Relaxed structures: CuAlTe2

In CuAlTe2, every Al atom was replaced by Ga or In. Each began in the structure of CuAlTe2, and the atoms and the lattice relaxed within its symmetry.

CuGaTe2 (I-42d), held on the lattice of CuAlTe2, relaxed in PBE (Quantum ESPRESSO):
{"group": "I-42d", "cell": {"a": 6.102, "c": 12.114}, "sites": [["Cu", "4a", 0, 0, 0], ["Ga", "4b", 0, 0, 0.5], ["Te", "8d", 0.2378, 0.75, 0.125]]}
